Relaxed structures from a DFT study of interstitial N in GaAs (F-43m)

They can include metastable forms and reference structures, such as a clean host or a free molecule. Learned potentials proposed many of the starting structures, and made any amorphous part.

A periodic cell (As27Ga27N, charge -3), relaxed in r2SCAN:
55
Lattice="-8.502 0 8.502 0 8.502 8.502 -8.502 8.502 0" pbc="T T T"
Ga -0.001 0.001 0
Ga -2.838 2.837 0.044
Ga -5.678 5.665 0.061
Ga -2.827 0.066 2.833
Ga -0.045 2.836 2.843
Ga -8.439 5.667 2.825
Ga -5.669 8.459 2.836
As -4.249 4.243 4.254
As -7.099 7.1 4.268
As -9.892 9.9 4.277
Ga -5.674 0.066 5.675
Ga -8.463 2.841 5.662
Ga -5.671 5.67 5.673
Ga -0.064 5.666 5.681
Ga -2.837 8.462 5.668
Ga -11.328 11.327 5.679
Ga -8.508 8.482 5.79
As -10.022 6.976 6.985
As -7.01 9.975 7.014
As -7.102 4.267 7.103
As -4.264 7.1 7.103
As -12.732 9.9 7.114
As -9.892 12.721 7.116
Ga -2.824 5.665 8.444
Ga -5.668 2.835 8.458
Ga -8.499 5.792 8.508
Ga -11.218 8.483 8.498
Ga -5.787 8.481 8.514
Ga -8.501 11.195 8.506
As -12.745 12.761 9.755
As -9.902 4.266 9.905
As -12.739 7.1 9.906
As -15.581 9.927 9.93
As -4.269 9.901 9.897
As -7.109 12.723 9.895
As -9.923 15.581 9.927
As -6.971 6.969 10.036
As -9.993 9.976 9.999
Ga -8.492 8.481 11.219
Ga -11.332 5.67 11.333
Ga -5.674 11.328 11.33
Ga -11.607 11.617 11.602
Ga -13.891 13.909 11.616
As -9.905 7.101 12.741
As -7.109 9.903 12.735
As -9.76 12.767 12.739
As -12.755 9.77 12.752
N -12.752 12.75 12.756
As -15.75 12.762 12.769
As -12.752 15.771 12.756
Ga -13.902 11.616 13.904
Ga -11.615 13.913 13.895
As -9.926 9.928 15.579
As -15.581 15.58 15.583
As -12.764 12.764 15.752

A periodic cell (As27Ga27N, charge -1), relaxed in r2SCAN:
55
Lattice="-8.502 0 8.502 0 8.502 8.502 -8.502 8.502 0" pbc="T T T"
Ga -5.679 5.652 0.067
Ga -11.115 8.68 2.818
Ga -5.649 2.856 2.856
Ga -5.649 8.465 2.854
As -4.21 4.26 4.271
As -7.111 7.077 4.274
As -9.742 10.003 4.299
Ga -5.608 0.118 5.642
Ga -5.659 5.676 5.672
Ga -11.27 11.35 5.67
Ga -8.594 8.37 5.768
Ga -5.703 10.996 5.96
As -10.123 6.889 6.925
As -7.11 4.289 7.074
As -4.214 7.081 7.095
As -12.685 9.954 7.109
As -9.796 12.743 7.063
As -7.165 9.688 7.27
Ga -8.569 5.76 8.433
Ga -11.262 8.411 8.427
Ga -11.191 14.185 8.409
Ga -11.258 2.834 8.549
Ga -5.61 2.917 8.456
Ga -16.887 8.554 8.486
Ga -5.622 8.414 8.622
Ga -8.507 11.278 8.574
As -12.614 12.828 9.782
As -12.709 7.071 9.931
As -9.962 9.861 9.927
As -4.206 9.937 9.948
As -15.468 9.967 9.917
As -9.84 15.65 9.876
As -9.824 4.255 9.954
As -7.096 7.029 9.971
As -7.127 12.757 9.976
Ga -5.321 5.959 11.163
Ga -11.279 5.658 11.347
Ga -11.388 11.313 11.291
Ga -8.482 8.514 11.352
Ga -16.823 11.401 11.376
Ga -8.578 14.18 11.378
N -13.849 13.151 12.51
As -10.088 12.767 12.736
As -12.577 15.892 12.711
As -9.85 7.059 12.786
As -12.755 9.876 12.793
As -7.114 9.982 12.768
As -15.45 12.528 13.087
Ga -12.276 13.654 13.613
Ga -11.297 8.485 14.17
Ga -8.578 11.416 14.153
Ga -16.879 14.179 14.201
As -9.885 9.918 15.595
As -15.466 15.63 15.578
As -12.852 12.604 15.715

A periodic cell (As27Ga27N, charge +1), relaxed in r2SCAN:
55
Lattice="-8.502 0 8.502 0 8.502 8.502 -8.502 8.502 0" pbc="T T T"
Ga -5.656 2.95 2.747
Ga -2.788 5.627 2.845
Ga -8.517 5.696 2.822
Ga -5.642 8.454 2.839
Ga -8.525 11.183 2.816
As -4.245 4.262 4.255
As -7.085 7.069 4.256
As -9.955 9.849 4.299
Ga -5.759 0.71 5.597
Ga -8.523 14.009 5.608
Ga -2.809 2.87 5.662
Ga -8.594 2.952 5.685
Ga -5.663 5.675 5.677
Ga -8.505 8.453 5.696
Ga -2.81 8.454 5.674
Ga -5.658 11.248 5.684
Ga -11.322 5.556 5.807
As -7.086 4.264 7.097
As -9.908 7.033 7.126
As -4.237 7.066 7.102
As -7.085 9.86 7.113
As -9.918 12.729 7.118
As -12.677 10.009 7.168
Ga -5.675 2.876 8.535
Ga -14.041 5.557 8.517
Ga -11.322 8.443 8.524
Ga -5.667 8.453 8.528
Ga -8.498 11.29 8.502
Ga -11.32 14.168 8.521
Ga -8.496 5.63 8.555
Ga -2.767 11.186 8.576
As -9.894 4.173 9.949
As -12.72 7.031 9.935
As -15.539 9.852 9.89
As -9.912 9.888 9.931
As -12.721 12.732 9.927
As -7.123 12.802 9.861
As -9.921 15.619 9.915
As -7.064 7.034 9.964
As -4.278 9.861 9.979
Ga -11.339 11.291 11.346
Ga -14.229 14.014 11.321
Ga -8.493 8.443 11.35
Ga -11.453 16.937 11.471
As -7.262 10.183 12.581
As -15.609 12.585 12.731
As -9.979 12.804 12.721
As -9.879 7.031 12.778
As -12.727 9.862 12.76
As -12.918 15.274 12.937
N -14.463 15.852 13.875
As -15.407 15.275 15.413
As -9.865 9.863 15.567
As -12.692 12.567 15.652
Ga -16.865 16.94 16.888

A periodic cell (As27Ga27N, charge +1, atomic moments summing to 1.2 μB), relaxed in r2SCAN:
55
Lattice="-8.502 0 8.502 0 8.502 8.502 -8.502 8.502 0" pbc="T T T"
Ga -0.174 0.076 0.105
Ga -0.33 2.664 2.716
Ga -2.826 5.624 2.829
Ga -5.431 8.327 2.979
As -4.271 4.216 4.215
As -7.102 7.073 4.21
As -10.053 9.812 4.26
Ga -2.844 2.823 5.635
Ga -5.67 5.659 5.613
Ga -8.528 8.478 5.638
Ga -5.727 11.297 5.601
Ga -2.769 8.426 5.692
As -7.108 4.244 7.024
As -9.94 7.038 7.036
As -12.713 9.857 7.013
As -7.106 9.876 7.043
As -9.901 12.715 7.046
As -4.254 7.051 7.057
Ga -5.42 3.021 8.239
Ga -2.774 5.676 8.437
Ga -2.948 11.337 8.435
Ga -8.522 5.644 8.465
Ga -11.305 8.475 8.478
Ga -5.694 8.461 8.46
Ga -8.503 11.299 8.469
Ga -5.724 14.167 8.479
As -10.007 4.24 9.823
As -12.707 7.018 9.87
As -7.104 7.038 9.877
As -9.907 9.886 9.893
As -4.302 9.886 9.88
As -7.109 12.727 9.893
As -12.657 12.789 9.887
As -9.989 15.56 9.949
N -16.569 9.826 9.986
As -14.825 10.219 10.127
Ga -5.734 5.569 11.274
Ga -2.977 8.426 11.334
Ga -8.504 8.458 11.303
Ga -11.299 11.306 11.313
Ga -5.696 11.308 11.302
Ga -8.517 14.146 11.296
As -15.691 12.58 12.595
As -9.897 7.036 12.729
As -7.108 9.891 12.72
As -9.925 12.753 12.737
As -12.876 15.504 12.741
As -12.649 9.901 12.823
Ga -8.518 11.308 14.121
Ga -16.973 14.122 14.138
Ga -11.389 14.146 14.133
Ga -5.737 8.473 14.164
As -12.849 12.752 15.52
As -9.961 9.958 15.566
As -15.655 15.648 15.659

A periodic cell (As27Ga27N, charge -2, atomic moments summing to 0.7 μB), relaxed in r2SCAN:
55
Lattice="-8.502 0 8.502 0 8.502 8.502 -8.502 8.502 0" pbc="T T T"
Ga -2.832 2.838 0.022
Ga -5.685 5.672 0.033
Ga -2.822 0.076 2.827
Ga -5.672 2.838 2.832
Ga -0.023 2.838 2.833
Ga -8.473 5.671 2.82
Ga -2.831 5.659 2.833
Ga -5.683 8.435 2.822
As -4.249 4.246 4.255
As -7.101 7.078 4.264
As -9.897 9.924 4.267
Ga -5.678 0.075 5.68
Ga -8.483 2.837 5.672
Ga -5.671 5.658 5.673
Ga -0.033 5.669 5.69
Ga -2.819 8.437 5.685
Ga -8.509 8.492 5.748
Ga -11.331 11.339 5.676
As -10.005 7.008 6.999
As -7.029 9.971 7.033
As -7.099 4.26 7.1
As -4.26 7.078 7.105
As -12.741 9.924 7.109
As -9.902 12.743 7.105
Ga -8.501 0.007 8.505
Ga -5.672 2.837 8.48
Ga -2.814 5.67 8.471
Ga -8.5 5.776 8.505
Ga -11.258 8.492 8.495
Ga -5.746 8.49 8.515
Ga -8.498 11.257 8.508
As -12.739 12.76 9.802
As -9.906 4.261 9.908
As -12.741 7.079 9.905
As -15.579 9.92 9.931
As -4.262 9.925 9.901
As -7.097 12.75 9.91
As -9.922 15.594 9.925
As -6.989 7 10.018
As -9.974 9.97 9.977
Ga -8.493 8.49 11.261
Ga -11.574 11.507 11.566
Ga -13.909 13.959 11.596
As -9.901 7.077 12.747
As -7.106 9.925 12.744
As -9.81 12.758 12.74
As -12.752 9.727 12.755
N -12.759 12.734 12.75
As -15.702 12.759 12.77
As -12.752 15.782 12.755
Ga -13.939 11.506 13.937
Ga -11.604 13.955 13.907
As -9.926 9.92 15.582
As -15.584 15.594 15.586
As -12.768 12.76 15.702

A periodic cell (As27Ga27N, atomic moments summing to 0.6 μB), relaxed in r2SCAN:
55
Lattice="-8.502 0 8.502 0 8.502 8.502 -8.502 8.502 0" pbc="T T T"
Ga -5.651 2.917 2.762
Ga -2.798 5.646 2.846
Ga -5.657 8.475 2.831
Ga -8.509 11.232 2.831
As -7.09 7.069 4.25
As -4.245 4.257 4.256
As -9.957 9.863 4.268
Ga -5.755 0.583 5.601
Ga -8.578 2.916 5.696
Ga -2.81 2.852 5.66
Ga -5.664 5.675 5.676
Ga -8.512 8.474 5.681
Ga -2.806 8.473 5.688
Ga -5.655 11.279 5.684
Ga -8.516 14.048 5.658
As -7.082 4.256 7.097
As -9.911 7.035 7.101
As -4.235 7.064 7.106
As -7.082 9.871 7.106
As -12.696 9.988 7.144
As -9.925 12.712 7.114
Ga -8.493 5.645 8.542
Ga -11.337 8.436 8.506
Ga -5.656 8.474 8.531
Ga -8.504 11.283 8.51
Ga -14.179 11.352 8.531
Ga -11.319 14.15 8.524
Ga -5.61 14.086 8.516
Ga -2.791 11.234 8.552
As -9.898 4.198 9.944
As -12.742 7.035 9.932
As -15.573 9.863 9.889
As -9.914 9.859 9.928
As -12.726 12.709 9.917
As -7.112 12.766 9.885
As -9.925 15.601 9.923
As -7.051 7.038 9.955
As -4.248 9.87 9.977
Ga -11.331 11.282 11.34
Ga -14.182 14.044 11.324
Ga -8.518 14.173 11.324
Ga -8.48 8.439 11.361
Ga -11.419 16.887 11.437
As -7.231 10.143 12.616
As -15.598 12.643 12.747
As -9.953 12.763 12.732
As -9.886 7.039 12.788
As -12.733 9.87 12.764
As -12.85 15.354 12.861
N -14.435 15.746 13.897
Ga -11.323 14.082 14.233
As -15.48 15.361 15.487
As -9.865 9.87 15.6
As -12.709 12.637 15.636
Ga -16.907 16.884 16.932

A periodic cell (As27Ga27N, charge +1), relaxed in r2SCAN:
55
Lattice="-8.502 0 8.502 0 8.502 8.502 -8.502 8.502 0" pbc="T T T"
Ga -5.559 5.456 0.175
Ga -0.034 2.837 2.829
Ga -8.502 5.701 2.805
Ga -2.858 5.651 2.815
Ga -5.686 8.503 2.838
As -4.255 4.238 4.247
As -7.088 7.083 4.249
As -9.927 9.894 4.228
Ga -0.179 5.515 5.532
Ga -2.835 2.811 5.636
Ga -8.535 2.92 5.626
Ga -11.38 5.719 5.672
Ga -5.67 5.664 5.659
Ga -8.515 8.492 5.655
Ga -2.862 8.5 5.66
Ga -5.686 11.305 5.671
Ga -5.751 0.28 5.788
As -7.089 4.265 7.085
As -9.927 7.085 7.087
As -4.256 7.079 7.077
As -7.095 9.89 7.08
As -9.97 12.677 7.102
As -12.7 10.005 7.152
Ga -8.357 0.294 8.358
Ga -5.63 2.936 8.541
Ga -8.509 5.672 8.498
Ga -2.799 5.713 8.488
Ga -11.34 8.49 8.499
Ga -5.668 8.492 8.497
Ga -8.513 11.281 8.506
Ga -2.834 11.313 8.517
As -9.795 15.637 9.799
As -9.93 4.251 9.907
As -12.769 7.086 9.918
As -7.09 7.085 9.915
As -9.946 9.908 9.937
As -4.242 9.886 9.922
As -15.53 10.009 9.966
As -7.11 12.646 9.995
As -12.72 12.841 9.957
Ga -8.509 8.491 11.322
Ga -11.347 11.364 11.339
Ga -11.325 16.975 11.317
Ga -5.675 5.728 11.374
Ga -5.645 11.282 11.359
As -9.956 7.093 12.726
As -12.759 9.921 12.739
As -7.147 9.961 12.725
As -15.581 12.714 12.728
As -9.96 12.825 12.728
As -12.838 15.665 12.841
As -9.962 9.984 15.51
As -12.73 12.694 15.569
As -15.647 14.961 15.656
N -15.462 16.71 15.667

A periodic cell (As27Ga27N, charge +1, atomic moments summing to 1.2 μB), relaxed in r2SCAN:
55
Lattice="-8.502 0 8.502 0 8.502 8.502 -8.502 8.502 0" pbc="T T T"
Ga -2.836 2.825 0.015
Ga -5.546 5.448 0.149
Ga -0.023 2.837 2.83
Ga -8.481 5.709 2.784
Ga -2.854 5.651 2.824
Ga -5.675 8.504 2.836
Ga -5.629 2.77 2.872
As -7.077 7.087 4.246
As -9.921 9.898 4.239
As -4.255 4.239 4.257
Ga -0.172 5.461 5.504
Ga -2.861 2.783 5.639
Ga -8.533 2.952 5.619
Ga -11.361 5.718 5.668
Ga -5.666 5.676 5.663
Ga -8.503 8.499 5.658
Ga -2.848 8.505 5.66
Ga -5.673 11.301 5.657
Ga -5.745 0.193 5.769
As -7.092 4.287 7.088
As -9.924 7.097 7.087
As -4.248 7.091 7.074
As -7.079 9.894 7.076
As -9.984 12.656 7.086
As -12.738 9.984 7.151
Ga -8.342 0.343 8.352
Ga -5.62 2.962 8.531
Ga -8.514 5.687 8.504
Ga -2.781 5.721 8.476
Ga -11.341 8.501 8.499
Ga -5.663 8.499 8.499
Ga -8.501 11.289 8.497
As -9.781 15.668 9.785
As -9.925 4.252 9.915
As -12.769 7.082 9.917
As -7.093 7.096 9.916
As -9.937 9.911 9.928
As -4.236 9.886 9.925
As -15.505 10.032 9.964
As -7.09 12.634 10
As -12.705 12.858 9.952
Ga -8.507 8.505 11.328
Ga -11.334 11.366 11.323
Ga -11.316 16.961 11.324
Ga -5.672 5.727 11.357
As -9.943 7.088 12.736
As -12.739 9.922 12.727
As -15.564 12.716 12.721
As -9.956 12.845 12.705
As -7.15 9.965 12.751
As -12.83 15.652 12.834
As -9.961 10.014 15.502
As -12.732 12.706 15.557
N -15.516 16.631 15.604
As -15.938 14.894 15.903

A periodic cell (As27Ga27N, atomic moments summing to 0.6 μB), relaxed in r2SCAN:
55
Lattice="-8.502 0 8.502 0 8.502 8.502 -8.502 8.502 0" pbc="T T T"
Ga -0.006 2.826 2.831
Ga -8.435 5.728 2.801
Ga -2.759 5.439 2.963
As -6.941 7.194 4.103
As -9.908 9.895 4.245
As -4.252 4.118 4.324
Ga -5.661 5.702 5.589
Ga -0.037 5.665 5.638
Ga -8.485 8.457 5.642
Ga -11.345 5.736 5.685
Ga -11.32 11.263 5.701
As -7.135 4.352 7.022
As -4.256 7.092 7.056
As -7.097 9.914 7.058
As -12.827 9.959 7.06
As -9.931 12.742 7.072
As -10.019 7.181 7.161
Ga -5.723 2.935 8.43
Ga -5.808 14.021 8.382
Ga -8.559 5.721 8.483
Ga -2.843 5.677 8.478
Ga -5.681 8.505 8.474
Ga -8.526 11.306 8.473
Ga -2.85 11.317 8.482
Ga -11.459 8.721 8.61
As -15.635 10.006 9.831
As -9.903 4.206 9.891
As -7.11 7.104 9.902
As -4.258 9.903 9.898
As -9.911 10.002 9.948
As -7.143 12.674 9.896
As -12.772 12.78 9.896
As -9.918 15.594 9.893
N -12.593 8.184 10.035
As -13.034 6.442 10.196
Ga -13.992 8.863 11.168
Ga -5.689 5.687 11.312
Ga -8.543 8.507 11.31
Ga -2.835 8.503 11.318
Ga -5.684 11.301 11.322
Ga -11.297 11.454 11.354
As -9.961 7.073 12.721
As -7.127 9.914 12.743
As -15.604 12.765 12.735
As -12.775 15.604 12.734
As -12.692 10.054 12.803
As -9.884 12.873 12.76
Ga -11.353 8.509 14.145
Ga -5.695 8.509 14.147
Ga -8.521 11.374 14.142
Ga -14.194 11.366 14.172
As -9.921 9.929 15.551
As -12.745 12.744 15.555
As -15.615 15.584 15.558
Ga -8.518 8.508 16.976

A periodic cell (As27Ga27N, atomic moments summing to 0.6 μB), relaxed in r2SCAN:
55
Lattice="-8.502 0 8.502 0 8.502 8.502 -8.502 8.502 0" pbc="T T T"
Ga -5.652 8.482 2.832
Ga -2.83 5.642 2.879
Ga -8.472 11.265 2.911
As -7.063 7.042 4.143
As -9.986 9.92 4.234
As -4.295 4.247 4.26
Ga -11.113 5.796 5.37
Ga -8.589 8.383 5.444
Ga -2.858 2.854 5.662
Ga -5.721 5.681 5.662
Ga -2.834 8.495 5.672
Ga -5.639 11.313 5.707
Ga -8.484 14.157 5.679
N -9.579 6.853 5.983
As -7.174 9.807 6.997
As -7.15 4.285 7.099
As -4.271 7.07 7.068
As -12.797 9.957 7.076
As -9.925 12.745 7.079
As -10.187 6.82 7.702
Ga -14.079 5.663 8.438
Ga -8.497 11.289 8.442
Ga -11.323 2.86 8.479
Ga -5.726 2.862 8.491
Ga -2.845 5.668 8.488
Ga -17 8.499 8.501
Ga -5.71 8.489 8.459
Ga -11.47 8.633 8.617
Ga -8.456 5.524 8.753
As -4.29 9.937 9.846
As -7.038 12.719 9.806
As -15.58 9.902 9.931
As -9.897 9.923 9.932
As -12.762 12.742 9.904
As -9.926 15.583 9.901
As -12.756 7.068 9.965
As -7.047 7.081 9.974
As -9.918 4.128 10.06
Ga -8.457 14.12 11.221
Ga -2.87 8.536 11.265
Ga -11.356 11.304 11.303
Ga -5.68 11.334 11.305
Ga -8.505 8.486 11.357
Ga -14.144 14.138 11.364
As -9.868 12.678 12.611
As -12.765 15.635 12.713
As -9.911 7.07 12.776
As -12.748 9.903 12.751
As -7.084 9.926 12.75
As -15.562 12.727 12.785
Ga -5.68 8.505 14.169
Ga -8.518 11.342 14.159
As -12.606 12.833 15.489
As -9.911 9.916 15.581
As -15.568 15.582 15.592

A periodic cell (As27Ga27N, charge -1), relaxed in r2SCAN:
55
Lattice="-8.502 0 8.502 0 8.502 8.502 -8.502 8.502 0" pbc="T T T"
Ga -5.659 2.844 2.829
Ga -0.043 2.815 2.814
Ga -5.694 8.484 2.822
As -9.943 9.845 4.197
As -4.237 4.255 4.253
As -7.043 7.014 4.255
Ga -8.476 8.472 5.608
Ga -11.332 11.289 5.622
Ga -5.715 0.068 5.699
Ga -8.55 2.872 5.726
Ga -11.376 5.75 5.743
Ga -2.894 8.417 5.744
Ga -5.582 5.71 5.761
As -6.867 9.808 6.902
As -9.794 12.633 6.973
As -7.11 4.286 7.112
As -9.93 7.141 7.086
As -12.791 9.979 7.113
As -4.034 6.869 7.272
Ga -8.183 11.264 8.22
Ga -5.557 8.394 8.438
Ga -8.535 5.701 8.511
Ga -11.35 8.544 8.472
Ga -2.858 11.318 8.5
Ga -5.683 14.17 8.509
Ga -8.592 16.902 8.517
Ga -5.766 2.837 8.557
Ga -10.908 13.217 9.024
As -9.722 10.004 9.569
As -9.946 4.256 9.906
As -12.751 7.106 9.893
As -7.204 7.24 9.886
As -15.667 9.849 9.916
As -4.258 9.889 9.919
As -7.087 12.722 9.891
As -9.987 15.398 9.898
N -10.479 11.571 10.035
As -13.089 12.875 10.031
Ga -11.344 5.684 11.328
Ga -8.593 8.682 11.315
Ga -11.368 16.904 11.295
Ga -5.889 5.864 11.366
Ga -8.517 14.118 11.379
Ga -11.621 11.645 11.538
As -9.939 7.146 12.715
As -12.713 9.862 12.718
As -15.642 12.769 12.727
As -7.123 9.991 12.777
As -12.826 15.629 12.794
As -9.978 12.838 12.897
Ga -14.096 11.359 14.042
Ga -8.525 5.713 14.123
As -9.946 9.888 15.604
As -12.773 12.756 15.587
As -15.608 15.588 15.585

A periodic cell (As27Ga27N, charge -1), relaxed in r2SCAN:
55
Lattice="-8.502 0 8.502 0 8.502 8.502 -8.502 8.502 0" pbc="T T T"
Ga -2.835 2.804 0.029
Ga -8.542 5.706 2.837
Ga -5.696 8.5 2.828
Ga -8.519 11.323 2.849
Ga -5.68 2.823 2.856
Ga -2.87 5.679 2.851
As -4.282 4.258 4.277
As -7.114 7.105 4.272
As -9.949 9.919 4.252
Ga -2.855 2.834 5.677
Ga -5.7 5.686 5.696
Ga -8.546 8.518 5.694
Ga -2.839 8.498 5.693
Ga -5.686 11.311 5.688
Ga -8.59 13.995 5.68
Ga -5.886 0.334 5.89
As -7.119 4.277 7.115
As -9.966 7.096 7.113
As -4.276 7.104 7.117
As -7.118 9.914 7.121
As -10 12.705 7.149
As -12.738 10.026 7.175
Ga -8.412 0.187 8.43
Ga -8.54 5.689 8.537
Ga -2.836 5.715 8.545
Ga -11.395 8.492 8.53
Ga -8.549 11.306 8.548
Ga -5.66 2.936 8.587
Ga -5.694 8.517 8.551
Ga -5.676 13.975 8.56
As -9.822 15.664 9.831
As -9.945 4.25 9.949
As -12.822 7.038 9.904
As -7.115 7.093 9.968
As -9.976 9.898 9.97
As -4.245 9.908 9.96
As -15.575 9.991 9.966
As -7.144 12.703 9.995
As -12.764 12.861 10.013
Ga -11.322 16.926 11.34
Ga -8.542 8.49 11.384
Ga -11.373 11.359 11.37
Ga -14.198 14.243 11.473
As -7.182 10.011 12.738
As -15.623 12.684 12.743
As -9.925 7.041 12.806
As -12.768 9.894 12.766
As -10.005 12.849 12.765
As -12.861 15.767 12.871
Ga -8.591 11.422 14.166
Ga -11.463 14.233 14.195
As -15.193 14.982 15.176
As -9.962 9.969 15.581
As -12.72 12.662 15.625
N -15.628 16.687 15.688

A periodic cell (As64Ga64N, charge -1), relaxed in r2SCAN:
129
Lattice="-11.336 0 11.336 0 11.336 11.336 -11.336 11.336 0" pbc="T T T"
Ga -2.837 5.675 2.838
As -7.081 7.077 4.243
As -9.917 9.912 4.245
As -12.746 12.753 4.236
As -4.251 4.246 4.25
Ga -11.329 16.955 5.634
Ga -5.666 5.667 5.665
Ga -8.5 8.494 5.661
Ga -11.335 11.336 5.658
Ga -14.175 14.151 5.66
Ga -8.493 14.151 5.657
As -7.08 4.248 7.08
As -9.921 7.088 7.083
As -4.246 7.076 7.082
As -12.757 9.925 7.079
As -7.081 9.911 7.08
As -15.593 12.743 7.067
As -9.919 12.748 7.083
As -12.757 15.567 7.071
Ga -14.2 5.713 8.491
Ga -8.5 5.667 8.499
Ga -11.343 8.507 8.498
Ga -5.663 8.494 8.501
Ga -14.185 11.337 8.499
Ga -8.498 11.332 8.498
Ga -2.82 11.332 8.512
Ga -16.981 14.18 8.492
Ga -11.342 14.162 8.502
Ga -5.657 14.152 8.495
Ga -14.204 16.951 8.495
Ga -8.493 16.973 8.496
Ga -11.408 19.638 8.484
Ga -8.681 0.302 8.693
As -9.92 4.261 9.92
As -12.758 7.094 9.923
As -7.084 7.086 9.923
As -15.604 9.919 9.916
As -9.919 9.918 9.918
As -4.247 9.912 9.918
As -12.758 12.742 9.921
As -7.082 12.746 9.919
As -15.596 15.572 9.932
As -9.921 15.568 9.923
As -12.823 18.324 9.937
As -18.366 12.848 9.971
Ga -11.22 0.198 11.23
Ga -14.182 2.854 11.328
Ga -11.34 5.672 11.34
Ga -14.187 8.505 11.336
Ga -8.498 8.508 11.343
Ga -17.029 11.318 11.338
Ga -11.342 11.328 11.343
Ga -5.657 11.336 11.337
Ga -14.188 14.142 11.346
Ga -8.5 14.161 11.344
Ga -5.629 16.949 11.331
Ga -16.982 17.029 11.345
Ga -14.138 19.851 11.331
Ga -19.815 14.229 11.381
Ga -11.352 16.961 11.352
Ga -8.484 19.626 11.397
As -12.618 21.29 12.622
As -18.474 9.888 12.721
As -4.234 12.752 12.749
As -12.76 4.259 12.758
As -15.594 7.075 12.752
As -9.922 7.095 12.758
As -12.758 9.909 12.759
As -7.078 9.925 12.759
As -15.609 12.73 12.765
As -9.919 12.741 12.758
As -21.236 12.835 12.803
As -12.769 15.549 12.769
As -18.405 15.647 12.785
As -7.069 15.567 12.759
As -9.935 18.32 12.824
As -15.566 18.45 12.761
Ga -17.026 8.507 14.146
Ga -11.328 19.848 14.138
Ga -14.086 22.653 14.088
Ga -11.331 2.862 14.188
Ga -8.492 5.716 14.204
Ga -11.334 8.506 14.188
Ga -19.851 11.334 14.152
Ga -14.18 11.326 14.178
Ga -8.498 11.337 14.188
Ga -11.346 14.141 14.187
Ga -5.66 14.149 14.177
Ga -17.007 14.179 14.171
Ga -8.495 16.947 14.207
Ga -14.169 17.004 14.168
Ga -16.994 19.849 14.189
As -15.537 21.281 15.542
As -12.752 7.077 15.594
As -15.593 9.897 15.584
As -9.915 9.92 15.608
As -18.415 12.736 15.571
As -12.767 12.731 15.608
As -7.063 12.739 15.597
As -21.234 15.579 15.577
As -15.59 15.594 15.59
As -9.931 15.564 15.6
As -12.758 18.447 15.566
As -18.428 18.471 15.635
Ga -14.157 8.505 17.018
Ga -16.998 11.328 16.996
Ga -11.341 11.317 17.029
Ga -14.173 14.178 17.007
Ga -8.491 14.172 16.987
Ga -17.01 17.015 17.009
Ga -11.342 17.026 16.982
Ga -14.183 19.845 16.995
Ga -17.009 22.611 17.015
Ga -19.837 19.888 17.096
As -15.575 12.735 18.414
As -9.969 12.836 18.373
As -18.411 15.561 18.411
As -12.783 15.644 18.403
As -21.266 18.332 18.371
As -15.632 18.468 18.427
As -12.733 9.886 18.465
As -18.516 21.398 18.522
Ga -11.38 14.225 19.815
Ga -17.089 19.885 19.838
As -20.871 20.638 20.867
As -12.796 12.823 21.233
As -15.571 15.576 21.235
As -18.361 18.325 21.266
N -21.269 22.371 21.33
